Relaxed structures: PbSnBr4

In PbSnBr4, every Pb atom was replaced by Ge, Sr, Cd or Ba. Each began in the structure of PbSnBr4, and the atoms and the lattice relaxed within its symmetry.

PbSnBr4 (P4/nmm), unstable to distortion according to a learned potential, relaxed in rVV10:
{"group": "P4/nmm", "origin": 2, "cell": {"a": 5.669, "c": 11.661}, "sites": [["Br", "2b", 0.25, 0.75, 0.5], ["Br", "2c", 0.25, 0.25, 0.3297], ["Br", "4f", 0.25, 0.75, 0.16], ["Pb", "2c", 0.25, 0.25, 0.6298], ["Sn", "2c", 0.25, 0.25, 0.0909]]}

BaSnBr4 (P4/nmm), held on the lattice of PbSnBr4, relaxed in rVV10:
{"group": "P4/nmm", "origin": 2, "cell": {"a": 5.67, "c": 11.659}, "sites": [["Ba", "2c", 0.25, 0.25, 0.6504], ["Br", "2b", 0.25, 0.75, 0.5], ["Br", "2c", 0.25, 0.25, 0.318], ["Br", "4f", 0.25, 0.75, 0.1535], ["Sn", "2c", 0.25, 0.25, 0.0843]]}
